Relaxed structures from a DFT study of F on O's site in GeO2 (P3121)

They can include metastable forms and reference structures, such as a clean host or a free molecule. Learned potentials proposed many of the starting structures, and made any amorphous part.

A periodic cell (FGe54O107, charge -1), relaxed in r2SCAN:
162
Lattice="7.4813 -4.3193 -11.3487 0 8.6387 -11.3487 7.4813 4.3193 11.3487" pbc="T T T"
O 8.08 2.606 -17.48
Ge 6.399 2.405 -16.995
O 5.758 3.967 -16.523
O 8.601 5.609 -15.693
O 6.174 1.336 -15.603
O 3.752 5.694 -15.647
Ge 9.669 4.321 -15.165
Ge 7.192 -0.007 -15.089
Ge 4.748 4.343 -15.127
O 8.656 2.981 -14.621
O 6.198 7.308 -14.603
O 11.139 7.312 -14.628
O 10.692 4.681 -13.766
O 8.233 0.351 -13.711
O 5.747 4.676 -13.709
Ge 11.353 6.226 -13.253
Ge 8.863 1.922 -13.221
Ge 6.398 6.232 -13.221
O 3.057 5.979 -12.747
O 8.071 5.984 -12.737
O 5.555 1.601 -12.649
O 8.055 2.548 -11.787
O 5.565 6.894 -11.81
O 10.557 6.899 -11.827
Ge 3.889 6.646 -11.337
Ge 8.886 6.682 -11.331
Ge 6.419 2.205 -11.217
O 8.201 8.233 -10.869
O 13.176 8.224 -10.911
O 8.208 -0.439 -10.792
O 5.785 3.802 -10.793
O 10.736 3.938 -10.847
O 3.253 8.209 -10.843
O 8.641 -3.076 -10.001
O 3.717 5.567 -9.953
O 13.643 5.613 -9.955
O 11.173 1.309 -9.941
O 8.704 5.645 -9.916
O 6.256 1.16 -9.813
Ge 2.205 8.58 -9.468
Ge 7.204 8.599 -9.459
Ge 12.155 8.657 -9.523
Ge 4.757 4.244 -9.438
Ge 9.751 4.317 -9.428
Ge 7.24 -0.259 -9.277
O 1.198 7.222 -8.982
O 6.165 7.267 -8.96
F 4.776 -1.456 -8.94
O 3.686 2.944 -8.93
O 8.681 3.025 -8.925
O 11.172 7.312 -8.942
O 13.259 9.186 -8.269
O 8.412 0.332 -8.051
O 3.193 8.969 -8.058
O 5.747 4.644 -8.027
O 10.789 4.687 -8.044
O 8.178 8.979 -8.038
Ge 6.245 -2.075 -7.906
Ge 8.898 1.922 -7.561
Ge 6.37 6.218 -7.553
Ge 3.842 1.915 -7.505
Ge 1.381 6.213 -7.546
Ge 11.389 6.267 -7.549
O 7.871 -2.6 -7.169
O 10.584 1.765 -7.073
O 3.058 5.973 -7.067
O 8.05 6.008 -7.068
O 13.073 6.075 -7.077
O 5.514 1.648 -7.025
O 10.469 10.257 -7.032
O 5.532 -1.603 -6.31
O 10.423 -1.741 -6.18
O 8.045 2.59 -6.158
O 5.547 6.912 -6.152
O 13.05 2.633 -6.126
O 3.03 2.656 -6.12
O 10.552 6.934 -6.141
Ge 8.708 -1.972 -5.78
Ge 3.911 -1.916 -5.743
Ge 6.378 2.357 -5.656
Ge 3.871 6.679 -5.665
Ge 8.87 6.721 -5.675
Ge 1.356 2.378 -5.648
Ge 11.368 2.425 -5.646
O 3.227 -0.375 -5.201
O 8.196 -0.384 -5.192
O 5.747 3.931 -5.176
O 10.739 3.992 -5.156
O 3.235 8.245 -5.186
O 8.22 8.285 -5.193
O 0.712 3.936 -5.145
O 1.177 1.305 -4.256
O 11.14 1.347 -4.265
O 3.689 5.624 -4.261
O 8.677 5.688 -4.258
O 6.15 9.952 -4.268
O 6.186 1.33 -4.232
Ge 2.229 -0.031 -3.793
Ge 7.237 -0.009 -3.77
Ge 12.169 0.01 -3.768
Ge 4.735 4.296 -3.775
Ge 9.719 4.36 -3.759
Ge 7.209 8.633 -3.784
O 3.69 2.968 -3.285
O 8.64 3.046 -3.299
O 6.178 7.294 -3.29
O 8.67 11.599 -3.29
O 13.6 3.017 -3.22
O 11.21 7.327 -3.247
O 3.235 0.335 -2.385
O 8.274 0.385 -2.393
O 13.189 0.371 -2.375
O 5.744 4.669 -2.373
O 10.725 4.723 -2.361
O 8.228 8.984 -2.385
Ge 3.876 1.898 -1.893
Ge 8.874 1.971 -1.915
Ge 6.375 6.239 -1.887
Ge 8.864 10.547 -1.885
Ge 13.799 1.93 -1.834
Ge 11.397 6.265 -1.843
O 10.57 1.857 -1.491
O 0.53 1.695 -1.418
O 5.548 1.666 -1.4
O 3.065 6.01 -1.405
O 8.048 6.007 -1.393
O 5.546 10.283 -1.424
O 3.048 2.585 -0.495
O 8.038 2.605 -0.491
O 5.552 6.925 -0.483
O 10.538 6.952 -0.458
O 8.032 11.227 -0.485
O 13.014 2.552 -0.373
Ge 1.37 2.357 -0.01
Ge 6.37 2.357 0.003
Ge 11.301 2.379 0.046
Ge 3.878 6.687 0.009
Ge 8.865 6.689 0.018
Ge 6.35 10.988 -0.011
O 5.733 3.92 0.505
O 10.646 3.953 0.495
O 8.23 8.258 0.507
O 10.903 1.058 1.143
O 6.167 1.291 1.395
O 8.645 5.639 1.42
Ge 4.718 4.289 1.905
Ge 9.686 4.308 1.933
Ge 7.21 8.617 1.905
O 3.674 2.954 2.372
O 8.648 2.959 2.39
O 6.161 7.291 2.395
O 5.724 4.67 3.309
O 8.201 8.971 3.326
O 10.566 4.716 3.403
Ge 3.799 1.907 3.792
Ge 8.82 1.908 3.8
Ge 6.35 6.242 3.803
O 5.473 1.676 4.292
O 8.022 6.008 4.295
O 7.977 2.623 5.178
Ge 6.31 2.377 5.677
O 5.684 3.944 6.173

A periodic cell (FGe54O107, atomic moments summing to 0.8 μB), relaxed in r2SCAN:
162
Lattice="7.4813 -4.3193 -11.3487 0 8.6387 -11.3487 7.4813 4.3193 11.3487" pbc="T T T"
O 8.124 5.751 -18.223
O 8.031 2.627 -17.501
Ge 6.356 2.394 -17.022
O 5.73 3.957 -16.515
O 6.169 1.338 -15.615
O 3.676 5.672 -15.609
O 8.769 5.744 -15.469
Ge 7.22 0.016 -15.131
Ge 4.721 4.346 -15.123
Ge 9.746 4.338 -15.087
O 8.681 3.008 -14.656
O 6.171 7.339 -14.644
O 11.186 7.314 -14.629
O 8.22 0.396 -13.723
O 5.73 4.727 -13.718
O 10.767 4.67 -13.685
Ge 8.856 1.965 -13.245
Ge 6.344 6.306 -13.224
Ge 11.366 6.26 -13.223
O 5.542 1.8 -12.781
O 8.007 6.041 -12.714
O 3.055 6.081 -12.745
O 8.036 2.742 -11.882
O 5.519 7.049 -11.845
O 10.531 6.956 -11.831
Ge 6.34 2.615 -11.439
Ge 3.846 6.819 -11.351
Ge 8.858 -1.864 -11.339
Ge 11.355 2.411 -11.345
Ge 8.858 6.73 -11.333
Ge 13.854 6.734 -11.344
O 8.212 -0.268 -10.925
O 5.681 4.157 -10.92
O 13.203 8.293 -10.855
O 3.182 8.382 -10.882
O 10.727 3.976 -10.85
O 8.248 8.308 -10.847
O 6.197 1.617 -9.988
O 8.675 -2.857 -9.884
O 11.165 1.349 -9.945
O 8.666 5.665 -9.936
O 13.662 5.679 -9.941
O 3.651 5.781 -9.93
Ge 7.211 0.259 -9.588
Ge 9.712 4.335 -9.452
Ge 4.691 4.437 -9.472
Ge 12.22 8.624 -9.42
Ge 2.22 8.726 -9.433
Ge 7.238 8.685 -9.447
F 5.933 -0.91 -9.277
O 8.679 2.989 -8.973
O 3.667 3.085 -8.996
O 11.147 7.299 -8.97
O 1.176 7.392 -8.958
O 6.189 7.358 -8.962
O 8.144 0.401 -8.105
O 5.718 4.744 -8.071
O 3.286 9.037 -8.062
O 10.712 4.68 -8.039
O 13.238 8.893 -8.004
O 8.251 9.035 -8.044
Ge 8.85 1.941 -7.562
Ge 3.874 2.011 -7.605
Ge 1.374 6.308 -7.574
Ge 6.366 6.3 -7.561
Ge 11.35 6.251 -7.561
Ge 6.492 -2.487 -7.521
O 10.516 1.674 -7.069
O 5.546 1.76 -7.114
O 8.034 6.036 -7.068
O 13.017 5.991 -7.062
O 3.049 6.068 -7.084
O 8.038 2.635 -6.162
O 13.019 2.633 -6.165
O 3.062 2.671 -6.182
O 10.536 6.947 -6.157
O 5.544 6.986 -6.157
O 5.619 -1.769 -6.11
O 10.572 -1.651 -6.145
Ge 3.929 -1.922 -5.668
Ge 1.395 2.415 -5.679
Ge 6.357 2.411 -5.687
Ge 11.349 2.381 -5.674
Ge 3.868 6.746 -5.676
Ge 8.863 6.721 -5.667
Ge 8.918 -1.957 -5.608
O 3.282 -0.35 -5.192
O 8.236 -0.377 -5.211
O 0.751 3.974 -5.182
O 5.735 3.98 -5.189
O 10.718 3.95 -5.188
O 3.24 8.312 -5.171
O 8.236 8.291 -5.179
O 1.219 1.35 -4.282
O 6.182 1.339 -4.298
O 11.171 1.329 -4.266
O 3.683 5.68 -4.278
O 8.67 5.656 -4.27
O 6.197 9.998 -4.265
Ge 2.262 0.017 -3.799
Ge 7.229 0.009 -3.81
Ge 12.223 0.004 -3.779
Ge 4.722 4.348 -3.788
Ge 9.714 4.326 -3.784
Ge 7.232 8.663 -3.775
O 3.681 3.018 -3.296
O 8.682 2.993 -3.288
O 13.674 2.993 -3.294
O 6.184 7.336 -3.291
O 11.138 7.345 -3.3
O 8.678 11.663 -3.301
O 3.249 0.397 -2.381
O 8.231 0.374 -2.399
O 13.24 0.368 -2.38
O 5.732 4.71 -2.385
O 10.731 4.702 -2.387
O 8.245 9.034 -2.376
Ge 8.868 1.932 -1.888
Ge 13.858 1.939 -1.891
Ge 3.865 1.968 -1.887
Ge 6.366 6.275 -1.892
Ge 11.333 6.282 -1.908
Ge 8.863 10.61 -1.895
O 0.567 1.721 -1.374
O 5.539 1.73 -1.4
O 10.534 1.677 -1.379
O 3.038 6.032 -1.388
O 8.04 6.035 -1.405
O 5.56 10.348 -1.393
O 8.046 2.639 -0.493
O 13.027 2.633 -0.501
O 3.047 2.682 -0.488
O 5.545 6.963 -0.488
O 10.528 6.965 -0.492
O 8.043 11.298 -0.489
Ge 6.371 2.417 -0.003
Ge 11.363 2.382 0.014
Ge 8.854 6.73 -0.001
O 5.743 3.987 0.486
O 10.717 3.954 0.473
O 8.227 8.298 0.487
O 6.188 1.368 1.406
O 8.67 5.665 1.394
O 11.227 1.365 1.452
Ge 4.737 4.344 1.892
Ge 9.724 4.342 1.88
Ge 7.224 8.669 1.893
O 3.698 3.017 2.395
O 8.696 3.011 2.394
O 6.186 7.335 2.385
O 5.748 4.707 3.293
O 10.746 4.754 3.258
O 8.248 9.053 3.276
Ge 3.903 1.966 3.802
Ge 8.898 1.958 3.798
Ge 6.374 6.275 3.785
O 5.579 1.721 4.278
O 10.569 1.719 4.279
O 8.05 6.046 4.269
O 8.074 2.653 5.198
Ge 6.401 2.414 5.681
O 5.759 3.978 6.167

A periodic cell (FGe54O107, charge +1), relaxed in r2SCAN:
162
Lattice="7.4813 -4.3193 -11.3487 0 8.6387 -11.3487 7.4813 4.3193 11.3487" pbc="T T T"
O 7.931 5.749 -18.155
Ge 6.238 5.378 -18.046
O 7.971 2.662 -17.607
Ge 6.344 2.3 -17.086
O 5.773 4.04 -16.672
O 6.177 1.399 -15.598
O 8.719 5.701 -15.484
Ge 7.195 0.018 -15.114
Ge 9.733 4.317 -15.082
Ge 4.702 4.375 -15.139
O 8.668 2.989 -14.636
O 6.173 7.317 -14.642
O 11.155 7.301 -14.629
O 5.789 4.694 -13.811
O 8.214 0.37 -13.724
O 10.762 4.658 -13.693
Ge 8.857 1.932 -13.231
Ge 11.361 6.247 -13.225
Ge 6.384 6.267 -13.241
O 5.557 1.688 -12.764
O 3.047 6.008 -12.778
O 8.04 5.992 -12.736
O 8.033 2.621 -11.827
O 5.535 6.918 -11.842
O 10.532 6.932 -11.821
Ge 3.856 6.689 -11.361
Ge 6.359 2.373 -11.347
Ge 8.861 6.683 -11.33
O 8.209 -0.387 -10.864
O 5.708 3.937 -10.873
O 10.693 3.929 -10.857
O 8.21 8.249 -10.86
O 3.237 8.263 -10.879
O 13.2 8.249 -10.849
O 6.151 1.305 -9.95
O 11.145 1.314 -9.952
O 3.655 5.63 -9.961
O 8.665 -2.99 -9.947
O 8.637 5.613 -9.944
O 13.656 5.629 -9.943
Ge 7.217 -0.004 -9.467
Ge 4.698 4.3 -9.468
Ge 9.656 4.26 -9.469
Ge 2.213 8.621 -9.486
Ge 7.165 8.608 -9.482
Ge 12.18 8.576 -9.455
F 6.195 -1.327 -8.978
O 8.621 2.923 -8.977
O 3.657 2.965 -8.986
O 1.179 7.272 -9.023
O 6.124 7.278 -8.991
O 11.098 7.267 -8.989
O 10.65 4.629 -8.052
O 5.699 4.665 -8.058
O 13.257 8.737 -8.052
O 3.183 8.981 -8.055
O 8.154 8.981 -8.067
O 8.183 0.312 -8.037
Ge 3.825 1.929 -7.563
Ge 8.818 1.887 -7.556
Ge 1.37 6.231 -7.616
Ge 6.324 6.239 -7.575
Ge 11.26 6.204 -7.585
O 5.496 1.688 -7.067
O 10.493 1.658 -7.07
O 12.93 5.931 -7.067
O 3.021 6.013 -7.07
O 7.997 6.008 -7.078
O 10.448 -1.668 -6.229
O 3.002 2.643 -6.17
O 8.005 2.603 -6.162
O 12.988 2.606 -6.171
O 10.486 6.95 -6.187
O 5.511 6.953 -6.177
O 5.403 -1.847 -6.115
Ge 3.69 -1.911 -5.655
Ge 1.326 2.416 -5.687
Ge 6.325 2.394 -5.679
Ge 11.316 2.37 -5.678
Ge 3.841 6.725 -5.675
Ge 8.812 6.711 -5.679
Ge 8.847 -1.951 -5.592
O 8.161 -0.384 -5.202
O 3.16 -0.322 -5.179
O 10.695 3.948 -5.204
O 0.68 3.988 -5.202
O 5.704 3.969 -5.199
O 3.198 8.29 -5.185
O 8.193 8.282 -5.19
O 6.146 1.348 -4.264
O 11.13 1.335 -4.256
O 1.127 1.383 -4.261
O 3.655 5.667 -4.274
O 8.657 5.657 -4.27
O 11.062 9.941 -4.269
O 6.135 9.969 -4.267
Ge 7.199 0.03 -3.776
Ge 12.179 0.007 -3.77
Ge 2.162 0.056 -3.755
Ge 4.7 4.334 -3.791
Ge 9.695 4.318 -3.796
Ge 7.185 8.643 -3.784
O 11.275 7.26 -3.395
O 3.66 3 -3.304
O 8.673 2.983 -3.282
O 13.619 3.025 -3.272
O 6.155 7.304 -3.297
O 8.642 11.644 -3.296
O 3.216 0.387 -2.386
O 8.234 0.367 -2.388
O 13.209 0.377 -2.386
O 5.715 4.681 -2.388
O 10.728 4.686 -2.41
O 8.22 9.006 -2.399
Ge 3.868 1.95 -1.9
Ge 8.87 1.93 -1.877
Ge 13.839 1.941 -1.888
Ge 6.354 6.245 -1.896
Ge 11.375 6.243 -1.931
Ge 8.848 10.572 -1.904
O 0.556 1.694 -1.417
O 5.542 1.693 -1.42
O 10.533 1.67 -1.356
O 3.048 6.002 -1.407
O 8.031 6.004 -1.421
O 5.557 10.335 -1.402
O 10.526 6.974 -0.567
O 3.05 2.633 -0.492
O 8.035 2.616 -0.482
O 13.041 2.605 -0.459
O 5.542 6.938 -0.487
O 8.044 11.26 -0.488
Ge 1.38 2.371 -0.007
Ge 6.356 2.382 -0.01
Ge 11.369 2.368 0.036
Ge 3.869 6.692 -0.002
Ge 8.867 6.699 -0.031
Ge 6.375 11.008 0.009
O 5.723 3.948 0.478
O 10.74 3.938 0.513
O 8.226 8.259 0.479
O 6.143 1.316 1.383
O 8.683 5.647 1.374
O 11.221 1.344 1.477
Ge 4.704 4.298 1.877
Ge 9.698 4.307 1.891
Ge 7.204 8.599 1.877
O 3.66 2.961 2.349
O 8.64 2.976 2.354
O 6.151 7.28 2.368
O 5.705 4.654 3.29
O 10.675 4.672 3.316
O 8.198 8.979 3.294
Ge 3.822 1.913 3.758
Ge 8.764 1.916 3.758
Ge 6.325 6.227 3.777
O 5.481 1.676 4.284
O 10.424 1.652 4.298
O 8.002 6.012 4.269
O 7.971 2.629 5.164
Ge 6.306 2.386 5.676
O 5.68 3.956 6.158

A periodic cell (FGe24O47, charge +1), relaxed in HSE06:
72
Lattice="-4.9875 -8.6387 0 -9.9751 0 0 0 0 -11.3487" pbc="T T T"
O -4.23 -4.782 -10.867
O -1.787 -0.433 -10.868
O -9.221 -4.724 -10.835
O -6.734 -0.426 -10.824
O -13.756 -7.36 -9.98
O -8.732 -7.294 -9.965
O -6.267 -3.052 -10.009
O -11.257 -3.022 -9.986
Ge -10.228 -4.323 -9.467
Ge -5.087 -4.188 -9.523
Ge -7.743 -0.029 -9.458
Ge -2.777 -0.015 -9.514
O -11.254 -5.633 -8.965
O -8.749 -1.347 -8.957
F -6.114 -5.595 -8.855
O -3.784 -1.307 -8.935
O -6.708 -8.238 -8.166
O -11.762 -8.231 -8.08
O -9.24 -3.928 -8.084
O -4.212 -3.892 -8.082
Ge -11.13 -6.692 -7.591
Ge -8.619 -2.39 -7.566
Ge -3.611 -2.331 -7.533
Ge -6.13 -6.837 -7.403
O -9.493 -6.939 -7.054
O -6.972 -2.616 -7.057
O -4.475 -6.926 -7.019
O -1.972 -2.571 -7.047
O -11.964 -6.012 -6.218
O -7.047 -5.984 -6.246
O -9.462 -1.704 -6.202
O -4.49 -1.716 -6.177
Ge -8.692 -6.255 -5.674
Ge -6.141 -1.951 -5.676
Ge -1.12 -1.931 -5.664
Ge -13.574 -6.251 -5.639
O -9.275 -4.711 -5.166
O -4.286 -4.731 -5.179
O -6.756 -0.409 -5.174
O -1.755 -0.375 -5.19
O -13.732 -7.328 -4.29
O -8.758 -7.321 -4.307
O -11.264 -2.987 -4.293
O -6.276 -3.007 -4.299
Ge -7.73 -8.624 -3.792
Ge -10.253 -4.303 -3.776
Ge -5.251 -4.308 -3.783
Ge -7.729 -0.009 -3.786
O -11.26 -5.628 -3.278
O -6.263 -5.62 -3.263
O -8.765 -1.306 -3.28
O -3.761 -1.29 -3.273
O -11.716 -8.243 -2.419
O -6.737 -8.22 -2.425
O -9.257 -3.907 -2.408
O -4.238 -3.902 -2.431
Ge -11.097 -6.702 -1.915
Ge -6.118 -6.688 -1.895
Ge -8.636 -2.366 -1.905
Ge -3.619 -2.366 -1.912
O -9.452 -6.923 -1.396
O -4.472 -6.94 -1.397
O -6.992 -2.614 -1.394
O -1.984 -2.618 -1.39
O -11.939 -6.082 -0.518
O -6.955 -6.062 -0.495
O -4.481 -1.764 -0.511
O -9.47 -1.712 -0.523
Ge -13.577 -6.336 -0.025
Ge -8.618 -6.258 -0.025
Ge -11.11 -1.968 -0.018
Ge -6.14 -1.949 -0.041

A periodic cell (FGe24O47, net moment 1 μB), relaxed in HSE06:
72
Lattice="-4.9875 -8.6387 0 -9.9751 0 0 0 0 -11.3487" pbc="T T T"
Ge -8.605 -6.302 -11.323
O -4.282 -4.65 -10.914
O -6.816 -0.234 -10.899
O -9.242 -4.759 -10.847
O -1.758 -0.429 -10.832
O -11.271 -3.042 -9.994
O -6.234 -2.737 -10.028
O -8.689 -7.333 -9.921
O -13.754 -7.203 -9.909
Ge -5.264 -4.09 -9.609
Ge -12.735 -8.547 -9.45
Ge -10.219 -4.323 -9.475
Ge -2.717 -0.041 -9.425
F -6.532 -5.232 -9.309
O -3.756 -1.359 -8.96
O -8.765 -1.228 -8.959
O -11.224 -5.622 -8.92
O -11.692 -8.211 -8.1
O -9.21 -3.869 -8.138
O -4.357 -3.914 -8.141
O -6.714 -8.37 -8.031
Ge -3.658 -2.408 -7.571
Ge -8.627 -2.325 -7.608
Ge -5.986 -6.833 -7.493
Ge -11.073 -6.684 -7.546
O -6.988 -2.559 -7.086
O -9.434 -6.941 -7.042
O -2.036 -2.703 -7.032
O -4.393 -7.237 -6.821
O -11.921 -6.031 -6.172
O -9.498 -1.757 -6.217
O -4.502 -1.741 -6.205
O -6.904 -6.157 -6.123
Ge -8.563 -6.313 -5.668
Ge -11.129 -2.015 -5.689
Ge -6.145 -1.965 -5.687
Ge -13.535 -6.33 -5.596
O -9.191 -4.769 -5.166
O -4.233 -4.779 -5.175
O -1.757 -0.474 -5.171
O -6.743 -0.434 -5.124
O -6.284 -3.072 -4.35
O -8.754 -7.368 -4.29
O -11.228 -3.073 -4.309
O -13.624 -7.27 -4.134
Ge -10.191 -4.371 -3.8
Ge -5.241 -4.355 -3.816
Ge -2.733 -0.032 -3.802
Ge -7.697 -0.025 -3.725
O -11.198 -5.677 -3.259
O -6.247 -5.661 -3.275
O -8.782 -1.302 -3.27
O -3.762 -1.34 -3.316
O -11.682 -8.28 -2.352
O -6.722 -8.268 -2.429
O -9.209 -3.935 -2.426
O -4.284 -3.907 -2.429
Ge -11.108 -6.711 -1.862
Ge -6.123 -6.724 -1.903
Ge -8.647 -2.38 -1.91
Ge -3.655 -2.371 -1.923
O -2.03 -2.628 -1.372
O -6.989 -2.523 -1.41
O -9.488 -6.983 -1.308
O -4.5 -6.952 -1.327
O -6.989 -6.059 -0.551
O -4.498 -1.612 -0.596
O -11.992 -5.99 -0.54
O -9.5 -1.752 -0.532
Ge -6.155 -1.739 -0.104
Ge -3.649 -6.221 0
Ge -1.165 -1.97 -0.013

A periodic cell (FGe24O47, charge -1), relaxed in HSE06:
72
Lattice="-4.9875 -8.6387 0 -9.9751 0 0 0 0 -11.3487" pbc="T T T"
Ge -8.638 -6.263 -11.322
Ge -6.04 -2.141 -11.221
O -1.753 -0.448 -10.874
O -9.276 -4.727 -10.821
O -6.68 -0.581 -10.779
O -4.211 -4.827 -10.735
O -8.951 -7.563 -10.22
O -13.699 -7.453 -10.047
O -11.248 -3.036 -9.982
O -6.135 -3.188 -9.844
Ge -7.74 -8.6 -9.521
Ge -7.691 -0.084 -9.461
Ge -10.227 -4.325 -9.414
Ge -5.165 -4.568 -9.246
O -11.233 -5.658 -8.935
F -7.665 -5.725 -8.893
O -8.714 -1.38 -8.929
O -3.742 -1.241 -8.89
O -6.654 -8.02 -8.311
O -11.744 -8.252 -8.072
O -4.01 -3.911 -8.066
O -9.377 -3.857 -7.97
Ge -6.224 -6.35 -7.879
Ge -3.551 -2.337 -7.561
Ge -11.147 -6.707 -7.545
Ge -8.61 -2.374 -7.509
O -4.624 -6.876 -7.122
O -1.892 -2.429 -7.054
O -9.526 -6.96 -6.99
O -6.969 -2.652 -6.999
O -6.978 -5.934 -6.306
O -12.053 -6.059 -6.215
O -4.446 -1.757 -6.174
O -9.391 -1.641 -6.13
Ge -3.751 -6.306 -5.764
Ge -8.576 -6.222 -5.731
Ge -6.087 -1.969 -5.658
Ge -1.072 -1.848 -5.645
O -9.223 -4.698 -5.173
O -6.694 -0.418 -5.166
O -4.292 -4.767 -5.144
O -1.712 -0.337 -5.101
O -13.772 -7.381 -4.369
O -8.702 -7.265 -4.324
O -6.227 -2.991 -4.252
O -11.209 -2.95 -4.307
Ge -12.686 -8.611 -3.814
Ge -7.723 -8.575 -3.754
Ge -10.195 -4.266 -3.8
Ge -5.228 -4.326 -3.757
O -11.264 -5.531 -3.28
O -6.288 -5.571 -3.172
O -8.646 -1.295 -3.203
O -3.75 -1.248 -3.219
O -11.669 -8.158 -2.473
O -6.746 -8.185 -2.368
O -9.195 -3.876 -2.43
O -4.183 -3.904 -2.43
Ge -11.064 -6.622 -1.94
Ge -3.588 -2.367 -1.886
Ge -6.124 -6.661 -1.821
Ge -8.534 -2.381 -1.846
O -9.4 -6.752 -1.478
O -4.459 -6.896 -1.387
O -1.938 -2.614 -1.4
O -6.936 -2.731 -1.263
O -11.917 -6.072 -0.525
O -4.439 -1.819 -0.475
O -9.433 -1.733 -0.5
O -6.949 -6.085 -0.396
Ge -13.554 -6.308 0.001
Ge -11.082 -1.976 -0.003

A periodic cell (FGe24O47, charge +1), relaxed in DD-RSH-CAM:
72
Lattice="-4.9875 -8.6387 0 -9.9751 0 0 0 0 -11.3487" pbc="T T T"
O -9.219 -4.775 -10.802
O -4.231 -4.833 -10.825
O -6.729 -0.479 -10.791
O -1.784 -0.483 -10.834
O -13.713 -7.389 -10.013
O -8.697 -7.324 -10
O -6.226 -3.079 -10.041
O -11.214 -3.049 -10.019
Ge -10.207 -4.323 -9.468
Ge -5.074 -4.196 -9.523
Ge -7.72 -0.029 -9.459
Ge -2.753 -0.011 -9.51
O -11.213 -5.605 -8.931
O -8.709 -1.317 -8.922
O -3.741 -1.274 -8.905
F -6.068 -5.565 -8.817
O -6.702 -8.178 -8.197
O -11.758 -8.181 -8.115
O -9.238 -3.878 -8.116
O -4.212 -3.838 -8.115
Ge -11.14 -6.673 -7.59
Ge -8.632 -2.371 -7.565
Ge -3.622 -2.311 -7.536
Ge -6.138 -6.811 -7.417
O -9.538 -6.915 -7.022
O -4.518 -6.901 -6.987
O -7.019 -2.596 -7.023
O -2.019 -2.547 -7.013
O -7.09 -6.011 -6.284
O -12.01 -6.034 -6.249
O -9.509 -1.726 -6.234
O -4.536 -1.739 -6.213
Ge -8.698 -6.273 -5.674
Ge -6.152 -1.97 -5.676
Ge -1.133 -1.948 -5.663
Ge -13.584 -6.269 -5.639
O -1.753 -0.423 -5.158
O -9.273 -4.762 -5.134
O -4.283 -4.78 -5.145
O -6.755 -0.46 -5.142
O -13.688 -7.354 -4.324
O -8.713 -7.348 -4.343
O -11.221 -3.015 -4.325
O -6.235 -3.036 -4.332
Ge -7.71 -8.626 -3.792
Ge -10.232 -4.305 -3.777
Ge -5.231 -4.309 -3.783
Ge -7.708 -0.01 -3.786
O -11.218 -5.602 -3.244
O -6.222 -5.593 -3.23
O -8.722 -1.279 -3.245
O -3.72 -1.266 -3.239
O -11.712 -8.194 -2.452
O -6.734 -8.171 -2.459
O -4.235 -3.854 -2.465
O -9.254 -3.857 -2.441
Ge -11.108 -6.685 -1.913
Ge -6.127 -6.672 -1.896
Ge -3.629 -2.351 -1.911
Ge -8.645 -2.349 -1.904
O -9.497 -6.9 -1.363
O -4.516 -6.919 -1.363
O -7.035 -2.591 -1.358
O -2.028 -2.598 -1.357
O -11.985 -6.104 -0.55
O -9.514 -1.735 -0.555
O -7 -6.083 -0.532
O -4.522 -1.787 -0.544
Ge -13.591 -6.351 -0.026
Ge -8.628 -6.277 -0.024
Ge -6.147 -1.97 -0.038
Ge -1.145 -1.986 -0.018

A periodic cell (FGe24O47, net moment 1 μB), relaxed in DD-RSH-CAM:
72
Lattice="-4.9875 -8.6387 0 -9.9751 0 0 0 0 -11.3487" pbc="T T T"
Ge -8.612 -6.318 -11.319
O -4.286 -4.697 -10.887
O -6.811 -0.276 -10.879
O -9.242 -4.806 -10.812
O -1.756 -0.478 -10.795
O -6.187 -2.754 -10.065
O -11.233 -3.069 -10.027
O -8.648 -7.357 -9.949
O -13.711 -7.225 -9.946
Ge -5.251 -4.097 -9.618
Ge -12.715 -8.544 -9.46
Ge -10.2 -4.321 -9.474
Ge -2.696 -0.037 -9.421
F -6.504 -5.203 -9.319
O -11.184 -5.589 -8.881
O -3.716 -1.329 -8.926
O -8.719 -1.201 -8.933
O -4.356 -3.864 -8.176
O -9.205 -3.814 -8.175
O -6.712 -8.317 -8.051
O -11.697 -8.159 -8.132
Ge -3.672 -2.392 -7.575
Ge -8.633 -2.303 -7.612
Ge -5.989 -6.829 -7.471
Ge -11.088 -6.667 -7.545
O -7.03 -2.531 -7.054
O -9.482 -6.919 -7.009
O -2.082 -2.675 -7.005
O -4.444 -7.234 -6.768
O -9.543 -1.777 -6.259
O -6.946 -6.192 -6.151
O -11.969 -6.062 -6.199
O -4.544 -1.764 -6.238
Ge -8.577 -6.336 -5.668
Ge -11.138 -2.033 -5.695
Ge -6.152 -1.981 -5.686
Ge -13.545 -6.351 -5.583
O -9.188 -4.822 -5.133
O -4.237 -4.831 -5.138
O -6.738 -0.485 -5.086
O -1.756 -0.524 -5.144
O -6.242 -3.097 -4.383
O -8.714 -7.398 -4.32
O -11.184 -3.103 -4.349
O -13.573 -7.292 -4.15
Ge -10.171 -4.373 -3.799
Ge -5.226 -4.354 -3.812
Ge -2.71 -0.034 -3.805
Ge -7.671 -0.029 -3.716
O -3.718 -1.316 -3.288
O -11.15 -5.658 -3.224
O -6.208 -5.635 -3.242
O -8.743 -1.276 -3.238
O -6.72 -8.219 -2.463
O -9.208 -3.883 -2.459
O -4.286 -3.856 -2.459
O -11.675 -8.242 -2.37
Ge -11.112 -6.7 -1.859
Ge -6.135 -6.708 -1.903
Ge -8.657 -2.361 -1.91
Ge -3.663 -2.352 -1.927
O -7.032 -2.492 -1.383
O -9.528 -6.962 -1.269
O -4.545 -6.924 -1.301
O -2.074 -2.603 -1.34
O -7.033 -6.083 -0.582
O -12.033 -6.019 -0.573
O -9.547 -1.774 -0.566
O -4.538 -1.625 -0.634
Ge -6.16 -1.75 -0.106
Ge -3.657 -6.235 -0.005
Ge -1.177 -1.988 -0.011
